Relaxed structures from a DFT study of interstitial Cr in TiO2 (I41/amd)

They can include metastable forms and reference structures, such as a clean host or a free molecule. Learned potentials proposed many of the starting structures, and made any amorphous part.

A periodic cell (CrO48Ti24, charge +4, atomic moments summing to 1.8 μB), relaxed in r2SCAN:
73
Lattice="0 0 9.58 -7.5551 7.5551 0 -9.4438 -1.8888 4.79" pbc="T T T"
Ti -3.712 2.859 1.192
Ti -7.39 6.71 1.176
O -9.446 6.365 1.458
O -5.613 2.818 1.587
O -7.574 2.754 3.126
O -11.317 6.672 3.125
O -7.584 6.664 3.116
O -3.775 2.843 3.187
Ti -5.697 -0.931 3.602
Ti -9.419 2.729 3.603
Ti -5.64 2.811 3.598
Ti -9.477 6.7 3.609
O -9.437 4.717 3.945
O -9.452 0.907 3.961
O -5.661 0.94 3.994
O -1.88 0.971 3.962
O -13.138 4.724 3.989
O -5.739 4.714 3.987
O -9.426 2.815 5.515
O -9.477 6.616 5.521
O -5.609 -0.951 5.575
O -9.518 -0.939 5.585
O -13.163 2.847 5.564
O -5.738 2.833 5.572
Ti -9.44 4.713 5.79
Ti -13.169 4.738 5.937
Ti -5.718 4.697 5.934
Ti -9.419 0.931 5.993
Ti -5.668 0.942 5.986
Ti -1.914 0.945 5.991
O -15.052 4.731 6.349
O -7.556 0.896 6.376
O -11.311 0.984 6.391
O -3.778 1.003 6.376
O -11.223 4.72 6.483
O -7.665 4.72 6.486
O -5.668 0.933 7.958
O -1.904 0.864 7.957
O -9.432 0.996 7.956
O -13.277 4.705 7.96
O -5.612 4.733 7.958
Ti -11.315 0.979 8.348
Ti -7.548 0.925 8.357
Ti -3.787 0.956 8.354
Ti -15.172 4.726 8.396
Ti -11.505 4.743 8.363
Ti -7.382 4.691 8.368
O -9.447 4.719 8.581
O -7.56 -0.956 8.789
O -11.407 2.844 8.799
O -7.457 2.821 8.797
O -3.769 2.836 8.785
O -11.433 6.615 8.8
O -7.48 6.593 8.803
Cr -9.446 4.717 10.332
O -11.266 0.928 10.369
O -7.626 0.913 10.373
O -3.707 0.965 10.374
O -15.186 4.697 10.354
O -11.351 4.723 10.42
O -7.538 4.708 10.419
Ti -7.622 -0.983 10.772
Ti -11.499 2.722 10.751
Ti -7.39 2.7 10.767
Ti -11.503 6.736 10.766
O -9.441 3.068 11.038
O -13.281 2.819 11.136
O -9.468 -0.975 11.185
O -5.722 -0.934 11.167
O -11.308 2.767 12.692
O -7.558 -0.974 12.769
Ti -9.464 -0.991 13.141
Ti -13.16 2.822 13.19

A periodic cell (CrO48Ti24, charge +2, atomic moments summing to 3.5 μB), relaxed in r2SCAN:
73
Lattice="0 0 9.58 -7.5551 7.5551 0 -9.4438 -1.8888 4.79" pbc="T T T"
Ti -3.739 2.856 1.19
Ti -7.464 6.704 1.19
O -9.448 6.53 1.524
O -5.63 2.816 1.597
O -7.556 2.791 3.157
O -3.77 2.832 3.182
O -11.334 6.634 3.156
O -7.57 6.63 3.153
Ti -5.686 -0.941 3.599
Ti -9.432 2.814 3.6
Ti -5.651 2.821 3.597
Ti -9.461 6.621 3.6
O -9.449 0.944 3.986
O -5.661 0.939 3.993
O -1.88 0.936 3.983
O -13.194 4.721 3.987
O -9.436 4.717 4.007
O -5.685 4.715 3.985
O -9.458 -0.923 5.578
O -5.665 -0.947 5.573
O -13.216 2.836 5.568
O -9.442 2.836 5.565
O -5.686 2.827 5.571
O -9.461 6.598 5.564
Ti -5.67 4.702 5.95
Ti -5.668 0.941 5.982
Ti -1.904 0.913 5.985
Ti -9.43 0.963 5.988
Ti -13.223 4.73 5.952
Ti -9.447 4.715 5.981
O -7.555 0.942 6.383
O -11.322 0.956 6.39
O -3.781 0.954 6.383
O -15.089 4.738 6.376
O -11.327 4.722 6.397
O -7.565 4.724 6.398
O -5.667 0.936 7.963
O -1.895 0.899 7.963
O -9.439 0.965 7.966
O -13.253 4.708 7.961
O -5.638 4.721 7.959
O -9.445 4.714 8.077
Ti -11.414 4.722 8.324
Ti -7.478 4.713 8.324
Ti -11.326 0.94 8.362
Ti -7.551 0.938 8.359
Ti -3.781 0.942 8.358
Ti -15.138 4.721 8.388
O -7.564 -0.951 8.78
O -11.355 2.831 8.796
O -7.511 2.833 8.793
O -3.759 2.831 8.78
O -11.373 6.602 8.796
O -7.528 6.605 8.798
O -11.327 0.911 10.366
O -7.569 0.917 10.363
O -3.77 0.962 10.365
O -15.132 4.709 10.358
O -11.374 4.716 10.409
Cr -9.446 4.717 10.372
O -7.519 4.716 10.408
Ti -7.594 -0.979 10.765
Ti -11.423 2.727 10.768
Ti -7.442 2.728 10.776
Ti -11.447 6.707 10.776
O -9.437 2.904 11.104
O -9.455 -0.949 11.179
O -5.703 -0.929 11.175
O -13.244 2.813 11.162
O -11.321 2.803 12.732
O -7.563 -0.962 12.761
Ti -9.451 -0.949 13.152
Ti -13.2 2.825 13.177

A periodic cell (CrO48Ti24, charge +6), relaxed in r2SCAN:
73
Lattice="0 0 9.58 -7.5551 7.5551 0 -9.4438 -1.8888 4.79" pbc="T T T"
Ti -3.69 2.876 1.185
Ti -7.355 6.754 1.153
O -9.441 6.321 1.398
O -5.599 2.819 1.565
O -7.583 2.742 3.089
O -7.605 6.645 3.075
O -11.295 6.665 3.088
O -3.769 2.856 3.176
Ti -5.702 -0.936 3.585
Ti -9.404 2.704 3.611
Ti -5.63 2.794 3.579
Ti -9.48 6.703 3.62
O -9.444 0.887 3.949
O -9.434 4.706 3.922
O -5.658 0.929 3.972
O -1.872 0.968 3.951
O -13.107 4.72 3.976
O -5.753 4.697 3.972
O -13.131 2.847 5.546
O -9.414 2.805 5.506
O -9.474 6.603 5.513
O -5.59 -0.959 5.558
O -9.531 -0.936 5.576
O -5.739 2.818 5.557
Ti -9.434 4.702 5.75
Ti -13.17 4.741 5.903
Ti -5.705 4.667 5.901
Ti -9.403 0.932 6.002
Ti -5.659 0.93 5.975
Ti -1.915 0.92 5.999
O -15.041 4.72 6.326
O -7.546 0.871 6.37
O -11.297 0.975 6.391
O -3.774 0.999 6.373
O -11.201 4.715 6.506
O -7.675 4.7 6.511
O -1.902 0.808 7.956
O -5.664 0.926 7.955
O -9.425 1.023 7.955
O -13.3 4.685 7.957
O -5.576 4.719 7.955
Ti -7.538 0.895 8.338
Ti -11.307 0.963 8.335
Ti -3.786 0.964 8.34
Ti -11.563 4.734 8.331
Ti -7.314 4.678 8.335
Ti -15.203 4.708 8.39
O -9.441 4.712 8.687
O -7.578 -0.972 8.77
O -7.439 2.835 8.816
O -3.731 2.831 8.765
O -11.409 2.864 8.815
O -11.45 6.577 8.821
O -7.461 6.55 8.817
O -15.219 4.674 10.334
Cr -9.439 4.713 10.338
O -11.255 0.903 10.365
O -7.62 0.878 10.362
O -3.703 0.977 10.365
O -11.214 4.714 10.514
O -7.666 4.698 10.517
Ti -7.352 2.628 10.747
Ti -11.519 2.656 10.73
Ti -7.634 -1.024 10.76
Ti -3.977 -0.771 10.752
O -9.433 3.096 10.974
O -5.728 -0.96 11.145
O -13.278 2.827 11.114
O -9.469 -0.979 11.181
O -11.276 2.761 12.654
O -7.555 -1.012 12.758
Ti -9.464 -0.996 13.122
Ti -13.119 2.819 13.184

A periodic cell (CrO48Ti24, charge +3, atomic moments summing to 2.7 μB), relaxed in r2SCAN:
73
Lattice="0 0 9.58 -7.5551 7.5551 0 -9.4438 -1.8888 4.79" pbc="T T T"
Ti -3.733 2.866 1.19
Ti -7.413 6.714 1.187
O -9.442 6.521 1.477
O -5.624 2.816 1.595
O -7.564 2.752 3.143
O -11.327 6.676 3.138
O -7.557 6.661 3.134
O -3.776 2.84 3.182
Ti -5.685 -0.937 3.599
Ti -9.433 2.719 3.556
Ti -5.649 2.819 3.599
Ti -9.461 6.714 3.557
O -9.44 4.719 3.892
O -9.464 0.905 3.953
O -5.662 0.94 3.997
O -1.87 0.976 3.952
O -13.154 4.725 3.995
O -5.723 4.711 3.992
O -9.43 2.819 5.491
O -9.469 6.615 5.493
O -5.613 -0.952 5.579
O -9.467 -0.924 5.579
O -13.181 2.848 5.566
O -5.734 2.834 5.577
Ti -9.441 4.716 5.751
Ti -9.423 0.947 5.985
Ti -5.669 0.941 5.981
Ti -1.911 0.932 5.983
Ti -13.17 4.736 5.962
Ti -5.718 4.697 5.964
O -7.556 0.915 6.374
O -11.316 0.979 6.384
O -3.778 0.985 6.373
O -15.048 4.737 6.359
O -11.212 4.719 6.467
O -7.677 4.72 6.473
O -5.668 0.933 7.954
O -1.902 0.87 7.952
O -9.433 0.997 7.952
O -13.237 4.703 7.961
O -5.654 4.739 7.957
Ti -11.323 0.984 8.344
Ti -7.547 0.922 8.355
Ti -3.786 0.954 8.353
Ti -15.129 4.714 8.387
Ti -11.414 4.738 8.369
Ti -7.481 4.692 8.376
O -9.445 4.719 8.547
O -7.547 -0.959 8.781
O -11.403 2.839 8.807
O -7.459 2.817 8.805
O -3.782 2.839 8.779
O -11.422 6.618 8.804
O -7.486 6.599 8.813
O -11.309 0.913 10.364
O -7.595 0.9 10.364
O -3.745 0.977 10.364
O -15.165 4.694 10.356
Cr -9.446 4.718 10.445
O -11.36 4.722 10.455
O -7.531 4.709 10.457
Ti -7.601 -0.99 10.767
Ti -11.474 2.718 10.761
Ti -7.42 2.7 10.771
Ti -11.47 6.734 10.766
O -13.284 2.808 11.147
O -9.447 2.914 11.059
O -9.461 -0.976 11.177
O -5.71 -0.932 11.173
O -11.337 2.771 12.709
O -7.558 -0.971 12.762
Ti -9.453 -0.994 13.136
Ti -13.206 2.828 13.177

A periodic cell (CrO48Ti24, charge +5, atomic moments summing to 0.9 μB), relaxed in r2SCAN:
73
Lattice="0 0 9.58 -7.5551 7.5551 0 -9.4438 -1.8888 4.79" pbc="T T T"
Ti -3.71 2.868 1.193
Ti -7.395 6.742 1.17
O -9.448 6.347 1.424
O -5.613 2.837 1.58
O -7.576 2.752 3.121
O -11.314 6.675 3.117
O -7.604 6.664 3.106
O -3.775 2.849 3.185
Ti -5.703 -0.926 3.595
Ti -9.406 2.727 3.612
Ti -5.635 2.808 3.592
Ti -9.489 6.701 3.616
O -9.435 4.716 3.948
O -9.45 0.905 3.959
O -5.662 0.941 3.988
O -1.881 0.971 3.958
O -13.127 4.727 3.988
O -5.746 4.713 3.988
O -9.422 2.818 5.518
O -9.482 6.612 5.523
O -5.61 -0.95 5.571
O -9.532 -0.929 5.583
O -5.735 2.832 5.57
O -13.144 2.85 5.56
Ti -9.439 4.713 5.784
Ti -13.19 4.744 5.916
Ti -5.695 4.69 5.917
Ti -9.417 0.941 5.998
Ti -5.668 0.942 5.984
Ti -1.917 0.934 5.995
O -15.061 4.724 6.341
O -7.556 0.893 6.378
O -11.309 0.987 6.395
O -3.779 1.006 6.377
O -11.221 4.722 6.513
O -7.668 4.715 6.519
O -1.905 0.838 7.959
O -5.669 0.932 7.958
O -9.431 1.019 7.959
O -13.311 4.701 7.966
O -5.578 4.733 7.967
Ti -11.314 0.975 8.343
Ti -3.79 0.959 8.349
Ti -7.546 0.922 8.353
Ti -15.211 4.73 8.4
Ti -11.575 4.741 8.353
Ti -7.313 4.691 8.359
O -9.448 4.716 8.621
O -7.574 -0.955 8.784
O -7.44 2.835 8.812
O -3.753 2.836 8.779
O -11.421 2.856 8.811
O -11.451 6.597 8.813
O -7.467 6.579 8.813
O -15.21 4.692 10.35
Cr -9.445 4.72 10.271
O -11.254 0.917 10.37
O -7.629 0.905 10.374
O -3.705 0.974 10.373
O -11.263 4.722 10.476
O -7.625 4.712 10.474
Ti -11.49 2.689 10.748
Ti -7.625 -0.993 10.771
Ti -3.954 -0.792 10.767
Ti -7.387 2.674 10.771
O -9.438 3.088 11.004
O -13.27 2.836 11.13
O -9.47 -0.976 11.187
O -5.723 -0.951 11.158
O -11.287 2.765 12.685
O -7.559 -0.982 12.766
Ti -9.466 -0.986 13.135
Ti -13.12 2.822 13.195

A periodic cell (CrO48Ti24, charge +3, atomic moments summing to 2.7 μB), relaxed in r2SCAN:
73
Lattice="0 0 9.58 -7.5551 7.5551 0 -9.4438 -1.8888 4.79" pbc="T T T"
Ti -3.842 2.88 1.189
Ti -7.487 6.617 1.201
O -5.707 2.924 1.607
O -9.398 6.714 1.607
O -7.59 2.812 3.192
O -3.833 2.848 3.171
O -11.321 6.576 3.207
O -7.528 6.705 3.203
Ti -5.655 -0.934 3.628
Ti -9.48 2.857 3.591
Ti -5.725 2.864 3.589
Ti -9.379 6.619 3.635
O -9.527 0.955 4.004
O -5.678 0.954 4.002
O -1.951 0.958 4.004
O -13.244 4.741 4.007
O -9.404 4.738 3.994
O -5.69 4.74 4.018
O -9.426 -0.931 5.578
O -5.694 -0.925 5.584
O -13.248 2.842 5.569
O -9.528 2.844 5.59
O -5.687 2.842 5.58
O -9.405 6.627 5.58
Ti -9.551 0.963 5.946
Ti -1.924 0.954 5.92
Ti -5.713 0.965 5.963
Ti -13.209 4.719 5.994
Ti -9.456 4.727 5.99
Ti -5.692 4.699 6.016
O -11.404 0.877 6.381
O -7.611 1.005 6.377
O -3.794 0.974 6.391
O -15.1 4.741 6.413
O -7.586 4.685 6.426
O -11.344 4.769 6.393
O -1.876 0.811 7.99
O -9.534 0.869 7.98
O -5.704 1.063 7.99
O -13.227 4.65 7.976
O -5.687 4.663 7.994
O -9.482 4.862 7.984
Ti -7.749 1.065 8.275
Ti -3.656 1.062 8.291
Ti -11.444 0.972 8.383
Ti -15.088 4.705 8.394
Ti -11.344 4.722 8.376
Ti -7.591 4.762 8.383
O -7.295 -0.897 8.836
O -11.33 2.853 8.769
O -7.724 2.853 8.799
O -3.673 2.856 8.776
O -7.497 6.618 8.8
O -11.635 6.662 8.84
Cr -5.687 0.013 9.581
O -7.292 0.919 10.32
O -4.079 0.923 10.326
O -11.436 0.965 10.364
O -15.257 4.731 10.387
O -11.207 4.731 10.368
O -7.599 4.729 10.398
Ti -11.342 2.822 10.777
Ti -7.588 2.869 10.791
Ti -7.716 -1.03 10.879
Ti -11.185 6.518 10.888
O -5.673 -1.034 11.174
O -9.5 -0.783 11.176
O -9.453 2.72 11.179
O -13.248 2.921 11.171
O -11.347 2.899 12.739
O -7.577 -0.946 12.778
Ti -13.241 2.889 13.147
Ti -9.447 -0.928 13.239

A periodic cell (CrO48Ti24, charge +2, atomic moments summing to 3.5 μB), relaxed in r2SCAN:
73
Lattice="0 0 9.58 -7.5551 7.5551 0 -9.4438 -1.8888 4.79" pbc="T T T"
Ti -3.767 2.816 1.195
Ti -7.572 6.616 1.191
O -5.673 2.794 1.639
O -9.448 6.633 1.636
O -3.745 2.79 3.196
O -11.376 6.616 3.195
O -7.562 2.85 3.28
O -7.565 6.566 3.282
Ti -5.71 -0.988 3.603
Ti -9.548 2.721 3.604
Ti -5.557 2.713 3.594
Ti -9.562 6.706 3.6
Cr -7.56 4.708 3.846
O -9.486 4.709 3.945
O -5.631 4.709 3.946
O -9.461 0.903 4.009
O -5.671 0.904 4.009
O -1.888 0.959 4.013
O -13.234 4.699 4.011
O -9.444 -0.958 5.6
O -5.687 -0.963 5.595
O -13.265 2.815 5.591
O -9.462 2.825 5.574
O -5.646 2.823 5.573
O -9.495 6.592 5.574
Ti -9.444 0.933 6.013
Ti -5.668 0.923 6.013
Ti -1.898 0.933 6.014
Ti -13.245 4.709 5.981
Ti -9.514 4.71 6.035
Ti -5.621 4.698 6.034
O -7.56 4.719 6.337
O -3.783 0.942 6.408
O -11.329 0.956 6.404
O -7.555 0.962 6.411
O -15.128 4.732 6.433
O -11.359 4.694 6.402
O -9.437 0.932 7.987
O -5.667 0.928 7.988
O -1.894 0.916 7.989
O -13.2 4.733 7.992
O -9.444 4.702 7.971
O -5.68 4.693 7.973
Ti -3.782 0.934 8.39
Ti -11.298 0.967 8.4
Ti -7.544 0.954 8.384
Ti -11.329 4.725 8.418
Ti -7.561 4.711 8.389
Ti -15.018 4.815 8.396
O -7.548 -0.925 8.798
O -11.329 2.829 8.804
O -7.55 2.827 8.815
O -3.776 2.818 8.799
O -11.324 6.6 8.799
O -7.558 6.589 8.815
O -11.328 0.936 10.386
O -7.571 0.932 10.392
O -3.789 0.932 10.379
O -15.099 4.704 10.362
O -11.314 4.713 10.382
O -7.57 4.709 10.381
Ti -7.566 -0.961 10.803
Ti -11.327 2.819 10.777
Ti -7.553 2.795 10.77
Ti -11.353 6.608 10.775
O -9.456 -0.982 11.198
O -5.679 -0.969 11.192
O -13.21 2.831 11.195
O -9.439 2.797 11.22
O -7.574 -0.968 12.773
O -11.367 2.8 12.781
Ti -9.465 -0.975 13.178
Ti -13.24 2.807 13.199

A periodic cell (CrO48Ti24, charge +2, atomic moments summing to 3.5 μB), relaxed in r2SCAN:
73
Lattice="0 0 9.58 -7.5551 7.5551 0 -9.4438 -1.8888 4.79" pbc="T T T"
Ti -3.818 2.814 1.194
Ti -7.666 6.551 1.185
O -5.69 2.855 1.603
O -9.48 6.667 1.593
O -7.574 2.825 3.185
O -3.792 2.842 3.178
O -11.345 6.63 3.19
O -7.567 6.6 3.16
Ti -5.658 -0.938 3.575
Ti -5.673 2.83 3.57
Ti -9.468 2.885 3.574
Ti -9.447 6.647 3.601
O -9.489 0.973 4.012
O -5.647 0.957 4.013
O -1.868 0.975 3.996
O -13.195 4.739 4.013
O -5.695 4.71 4.008
O -9.45 4.753 3.988
O -9.35 -0.915 5.627
O -5.791 -0.928 5.624
O -13.228 2.819 5.579
O -9.477 2.893 5.578
O -5.657 2.871 5.591
O -9.442 6.644 5.57
Ti -1.878 0.981 5.978
Ti -9.555 1.08 5.974
Ti -5.58 1.051 5.973
Ti -13.144 4.632 5.967
Ti -5.671 4.74 6.014
Ti -9.433 4.786 5.985
O -11.367 0.945 6.382
O -3.767 0.939 6.386
O -7.567 1.008 6.354
O -15.122 4.714 6.353
O -11.331 4.773 6.385
O -7.562 4.761 6.394
Cr -7.569 -0.917 6.473
O -9.458 1.01 7.954
O -5.684 0.993 7.957
O -1.902 0.961 7.979
O -13.239 4.699 7.963
O -9.46 4.752 7.966
O -5.68 4.755 7.977
Ti -11.344 0.971 8.395
Ti -3.798 0.954 8.39
Ti -7.568 1.061 8.435
Ti -15.115 4.659 8.436
Ti -11.353 4.739 8.392
Ti -7.58 4.783 8.365
O -7.572 -0.922 8.625
O -3.788 2.846 8.78
O -11.342 2.857 8.79
O -7.563 2.891 8.795
O -11.366 6.627 8.791
O -7.593 6.648 8.8
O -11.364 0.967 10.37
O -7.565 0.955 10.356
O -3.824 0.954 10.363
O -11.345 4.742 10.371
O -7.594 4.728 10.379
O -15.125 4.754 10.355
Ti -7.568 -0.922 10.789
Ti -11.347 2.856 10.773
Ti -7.583 2.857 10.801
Ti -11.367 6.617 10.77
O -9.452 -0.903 11.183
O -5.684 -0.929 11.185
O -13.235 2.871 11.182
O -9.458 2.85 11.179
O -7.567 -0.929 12.736
O -11.347 2.851 12.758
Ti -9.479 -0.892 13.154
Ti -13.228 2.83 13.154

A periodic cell (CrO96Ti48, charge +4, atomic moments summing to 1.8 μB), relaxed in r2SCAN:
145
Lattice="0 -7.5551 9.58 0 7.5551 9.58 -11.3326 -7.5551 0" pbc="T T T"
O -3.794 -2.834 0.844
Ti -11.169 -8.38 1.191
Ti -7.631 -4.722 1.173
O -1.892 -1.191 1.449
O -5.722 -4.734 1.584
O -3.76 -4.779 3.128
O -3.758 -0.887 3.13
O -0.025 -0.888 3.129
O -7.568 -4.7 3.184
Ti -9.422 -8.489 3.607
Ti -9.46 -4.727 3.599
Ti -5.699 -4.724 3.606
Ti -1.893 -0.939 3.642
O -9.439 -6.605 3.991
O -5.676 -6.611 3.991
O -5.614 -2.831 3.965
O -1.893 -2.836 3.953
O -1.891 0.942 3.971
O -1.889 -4.727 5.538
O -1.89 -0.947 5.541
O -9.445 -8.498 5.558
O -9.492 -4.714 5.587
O -5.67 -4.72 5.557
O -5.67 -0.943 5.558
O -1.891 2.823 5.572
Ti -9.468 -10.385 5.946
Ti -5.642 -2.832 5.944
Ti -9.437 -6.602 5.982
Ti -5.678 -6.614 5.982
Ti -9.386 -2.829 5.95
Ti -1.889 -2.839 5.964
Ti -1.891 0.968 5.997
O -7.557 -6.61 6.373
O -3.775 -6.584 6.382
O -7.546 -2.832 6.353
O -3.765 -2.836 6.363
O -0.014 -2.836 6.363
O -3.775 0.913 6.384
O -0.006 0.916 6.383
O -0.093 4.72 6.491
O -9.467 -10.387 7.935
O -5.645 -2.833 7.934
O -1.889 -2.837 7.942
O -1.891 -6.674 7.959
O -9.443 -6.613 7.961
O -5.671 -6.606 7.961
O -9.375 -2.83 7.962
O -5.671 0.941 7.961
O -1.89 1.002 7.962
Ti -11.328 -6.621 8.345
Ti -3.785 -6.604 8.344
Ti -3.784 0.934 8.344
Ti -7.638 -10.385 8.385
Ti -7.556 -6.608 8.372
Ti -11.15 -2.836 8.351
Ti -7.474 -2.83 8.385
Ti -3.763 -2.835 8.352
Ti -0.015 -2.837 8.351
Ti -7.557 0.947 8.371
O -1.89 4.72 8.559
O -7.582 -8.499 8.777
O -3.876 -8.501 8.8
O -11.238 -4.723 8.799
O -7.533 -4.717 8.777
O -3.774 -4.726 8.775
O -0.006 -4.726 8.775
O -11.239 -0.946 8.799
O -7.533 -0.944 8.777
O -3.774 -0.945 8.775
O -0.005 -0.945 8.775
O -3.875 2.831 8.799
O -11.326 -10.39 10.346
O -3.79 -2.835 10.346
Cr -1.891 4.72 10.312
O -7.599 -10.386 10.356
O -7.557 -6.608 10.356
O -3.717 -6.592 10.373
O -0.067 -6.592 10.373
O -11.321 -2.835 10.423
O -7.516 -2.83 10.356
O -7.559 0.947 10.356
O -3.716 0.922 10.373
O -0.066 0.922 10.373
Ti -7.63 -8.491 10.753
Ti -3.948 -8.379 10.773
Ti -11.168 -4.846 10.772
Ti -7.488 -4.721 10.753
Ti -3.768 -4.691 10.768
Ti -0.017 -4.692 10.767
Ti -3.768 -0.979 10.768
Ti -0.014 -0.981 10.767
Ti -7.489 -0.936 10.754
Ti -3.949 2.711 10.77
O -1.892 3.075 11.028
O -9.47 -12.299 11.181
O -9.469 -8.476 11.181
O -5.721 -8.488 11.166
O -9.396 -4.733 11.165
O -5.648 -4.744 11.181
O -1.892 -4.691 11.176
O -1.891 -0.982 11.174
O -9.397 -0.933 11.165
O -5.649 -0.922 11.18
O -0.026 2.776 12.708
O -7.568 -8.515 12.765
O -7.549 -4.7 12.764
O -3.773 -4.712 12.756
O -0.01 -4.711 12.757
O -7.55 -0.96 12.764
O -3.774 -0.958 12.755
O -0.009 -0.957 12.756
Ti -1.891 -4.773 13.142
Ti -1.893 -0.902 13.138
Ti -9.461 -8.486 13.179
Ti -5.701 -8.49 13.188
Ti -9.418 -4.723 13.186
Ti -5.656 -4.731 13.178
Ti -5.66 -0.932 13.177
Ti -1.893 2.821 13.218
O -9.502 -2.83 13.546
O -1.893 0.941 13.547
O -9.454 -10.386 13.586
O -9.44 -6.61 13.57
O -5.676 -6.606 13.571
O -5.661 -2.832 13.586
O -1.891 -2.837 13.57
O -9.443 -4.718 15.138
O -1.889 -0.941 15.15
O -9.491 -8.502 15.166
O -5.621 -4.715 15.166
O -5.622 -0.948 15.166
Ti -1.89 -2.837 15.409
Ti -5.725 -2.831 15.531
Ti -9.438 -6.611 15.561
Ti -5.678 -6.603 15.563
Ti -1.891 0.912 15.574
O -7.566 -2.83 15.933
O -7.557 -6.609 15.953
O -0.007 0.972 15.962
O -3.685 -2.833 16.073
O -9.444 -6.606 17.54
O -5.738 -2.833 17.543
Ti -11.328 -6.607 17.923
Ti -3.963 -2.834 17.932
O -7.583 -4.718 18.357

A periodic cell (CrO96Ti48, charge +2, atomic moments summing to 3.5 μB), relaxed in r2SCAN:
145
Lattice="0 -7.5551 9.58 0 7.5551 9.58 -11.3326 -7.5551 0" pbc="T T T"
O -3.819 -2.834 0.858
Ti -11.222 -8.397 1.209
Ti -7.6 -4.725 1.196
O -1.889 -1 1.528
O -5.707 -4.743 1.609
O -3.776 -4.761 3.169
O -7.564 -4.715 3.195
O -3.776 -0.905 3.17
O -0.003 -0.904 3.169
Ti -9.426 -8.49 3.613
Ti -9.451 -4.719 3.605
Ti -5.687 -4.724 3.614
Ti -1.891 -0.924 3.614
O -9.441 -6.603 4.004
O -5.668 -6.613 4.005
O -5.645 -2.832 3.995
O -1.888 -2.835 3.97
O -1.888 0.958 4
O -9.442 -8.498 5.58
O -9.449 -4.719 5.59
O -5.671 -4.721 5.582
O -1.889 -4.725 5.559
O -5.67 -0.944 5.582
O -1.89 -0.946 5.56
O -1.891 2.835 5.606
Ti -9.456 -10.385 5.978
Ti -9.436 -6.607 5.99
Ti -5.674 -6.611 5.992
Ti -9.404 -2.83 5.975
Ti -5.654 -2.833 5.981
Ti -1.888 -2.837 5.967
Ti -1.888 0.953 5.994
O -7.555 -6.61 6.397
O -3.777 -6.602 6.396
O -11.328 -2.833 6.415
O -7.541 -2.832 6.39
O -3.77 -2.833 6.382
O -0.007 -2.833 6.38
O -3.777 0.936 6.396
O 0 0.935 6.393
O -9.46 -10.389 7.967
O -9.442 -6.609 7.976
O -5.667 -6.614 7.977
O -1.888 -6.635 7.975
O -9.406 -2.831 7.978
O -5.65 -2.834 7.97
O -1.888 -2.836 7.955
O -5.667 0.946 7.978
O -1.889 0.965 7.975
O -1.89 4.721 8.083
Ti -11.251 -2.835 8.337
Ti -7.597 -10.391 8.39
Ti -11.328 -6.622 8.361
Ti -7.554 -6.613 8.387
Ti -3.78 -6.602 8.365
Ti -7.514 -2.833 8.391
Ti -3.765 -2.833 8.367
Ti -0.011 -2.834 8.365
Ti -7.555 0.943 8.386
Ti -3.781 0.935 8.365
O -7.575 -8.502 8.794
O -3.813 -8.504 8.809
O -11.298 -4.72 8.806
O -7.534 -4.722 8.793
O -3.764 -4.722 8.786
O -0.01 -4.721 8.785
O -11.299 -0.948 8.808
O -7.533 -0.945 8.794
O -3.764 -0.946 8.786
O -0.011 -0.947 8.785
O -3.812 2.836 8.809
O -11.331 -14.138 10.373
O -7.575 -10.389 10.373
O -11.331 -6.64 10.372
O -7.556 -6.612 10.372
O -3.781 -6.583 10.375
O -11.296 -2.834 10.436
O -7.539 -2.833 10.373
O -3.774 -2.834 10.363
O -0.004 -2.834 10.362
O -7.557 0.944 10.372
O -3.781 0.915 10.376
Cr -1.891 4.721 10.429
Ti -7.601 -8.5 10.776
Ti -3.893 -8.398 10.792
Ti -11.219 -4.826 10.787
Ti -7.51 -4.723 10.774
Ti -3.766 -4.694 10.781
Ti -0.011 -4.694 10.781
Ti -3.767 -0.974 10.784
Ti -0.011 -0.974 10.782
Ti -7.511 -0.943 10.776
Ti -3.891 2.729 10.79
O -1.891 2.886 11.107
O -9.46 -12.275 11.192
O -9.46 -8.501 11.193
O -5.707 -8.48 11.19
O -9.405 -4.742 11.186
O -5.651 -4.72 11.191
O -1.889 -4.708 11.195
O -1.889 -0.961 11.195
O -9.406 -0.923 11.188
O -5.652 -0.946 11.192
O -0.003 2.794 12.746
O -7.564 -8.504 12.775
O -7.548 -4.716 12.774
O -3.773 -4.708 12.771
O -0.005 -4.707 12.771
O -3.774 -0.961 12.772
O -0.004 -0.961 12.771
O -7.549 -0.948 12.774
Ti -9.451 -8.495 13.186
Ti -5.69 -8.494 13.196
Ti -9.424 -4.721 13.192
Ti -5.66 -4.722 13.184
Ti -1.888 -4.71 13.188
Ti -1.889 -0.962 13.187
Ti -5.663 -0.942 13.184
Ti -1.889 2.807 13.193
O -9.441 -10.385 13.59
O -9.442 -6.611 13.584
O -5.668 -6.606 13.586
O -9.465 -2.829 13.572
O -5.669 -2.832 13.588
O -1.887 -2.836 13.626
O -1.888 0.927 13.578
O -9.449 -8.497 15.17
O -9.442 -4.719 15.159
O -5.663 -4.721 15.169
O -5.664 -0.944 15.169
O -1.889 -0.949 15.185
Ti -9.437 -6.608 15.571
Ti -5.674 -6.607 15.573
Ti -5.709 -2.831 15.553
Ti -1.891 -2.834 15.604
Ti -1.889 0.932 15.573
O -7.555 -6.609 15.976
O -7.571 -2.832 15.968
O -3.786 -2.832 15.995
O -0.001 0.954 15.973
O -9.442 -6.614 17.556
O -5.706 -2.835 17.556
Ti -11.329 -6.603 17.941
Ti -3.863 -2.831 17.917
O -7.576 -4.722 18.373
